Relaxed structures: BeO

Shear strain was applied to BeO between [0001] and [11-20]. The strain is the decrease of the right angle between them, in hundredths of a radian. Only the atoms relaxed in the strained cells.

BeO (P63mc), +1.12% shear strain between [0001] and [11-20], relaxed in PBEsol (VASP):
{"group": "Cc", "cell": {"a": 2.696, "b": 4.67, "c": 4.378, "beta": 90.64}, "sites": [["Be", "4a", 0.4995, 0.1667, 0.0001], ["O", "4a", 0.0005, 0.3334, 0.1224]]}

BeO (P63mc), +2.25% shear strain between [0001] and [11-20], relaxed in PBEsol (VASP):
{"group": "Cc", "cell": {"a": 2.696, "b": 4.67, "c": 4.378, "beta": 91.29}, "sites": [["Be", "4a", 0.4991, 0.1667, 0.0001], ["O", "4a", 0.0009, 0.3334, 0.1224]]}

BeO (P63mc), +3.38% shear strain between [0001] and [11-20], relaxed in PBEsol (VASP):
{"group": "Cc", "cell": {"a": 2.696, "b": 4.67, "c": 4.378, "beta": 91.94}, "sites": [["Be", "4a", 0.4986, 0.1667, 0.0001], ["O", "4a", 0.0014, 0.3336, 0.1224]]}
